Cu3Co3O8 (R-3m)

Cu3Co3O8 was built from Mn3Co3O8 (R-3m; itself made from Fe3O4 by substitution) by replacing Mn by Cu.

Method
The geometry is from PBEsol (VASP, 520 eV cutoff) under symmetry constraints. Single-point runs followed with MS2 (VASP). Values from the machine-learned potential SevenNet-0 follow a separate relaxation.

Computing times, on virtual CPUs of a shared server
Method | k-points | One run
PBEsol (VASP) | 7×7×7 | 2.8 min on 16 CPUs
MS2 (VASP) | 7×7×7 | 33 min on 16 CPUs
SevenNet-0 | n/a | under 1 s on 1 CPU
One run is the wall time to compute the 14-atom cell from scratch, at fixed geometry with those k-points, plus any analysis of its bands, orbitals and charges, which differs between methods.

The density of states is a broadened average over interpolated bands, and can be 20% or more from the value at the Fermi level itself. PBEsol often misses the gap of magnetic compounds like this one. Bulk Cu3Co3O8 was computed with one antiparallel order, which can lower its symmetry. At its relaxed geometry under PBEsol, the parallel order ends within 15 meV per magnetic atom, so the true order is left open.

Properties
Formation energy (eV/atom): PBEsol gives −0.812
Spin moment per atom (μB): PBEsol gives 0.25, MS2 gives 0.01
Volume per atom (Å³): PBEsol gives 9.54, SevenNet-0 gives 10.22
Density of states within 0.4 eV of E_F (states/eV per atom): PBEsol gives 0.75, MS2 gives 0.29

It has no band gap in PBEsol, and the states at the Fermi level are mainly Co d, Cu d and O p. In GPAW, PBEsol gives a formation energy of −0.744 eV/atom.

Stability
At 0 K, SevenNet-0 finds it unstable against strain.

Structure
The crystal is trigonal (R-3m). Its primitive cell in POSCAR format:
Cu3Co3O8
1.0
2.8466 1.6435 4.756
-2.8466 1.6435 4.756
0 -3.287 4.756
O Cu Co
8 3 3
Direct
0.7337 0.7337 0.2628
0.7372 0.2663 0.2663
0.2597 0.2597 0.2597
0.2628 0.7337 0.7337
0.2663 0.7372 0.2663
0.7403 0.7403 0.7403
0.2663 0.2663 0.7372
0.7337 0.2628 0.7337
0 0.5 0.5
0.5 0 0.5
0.5 0.5 0
0.8693 0.8693 0.8693
0.5 0.5 0.5
0.1307 0.1307 0.1307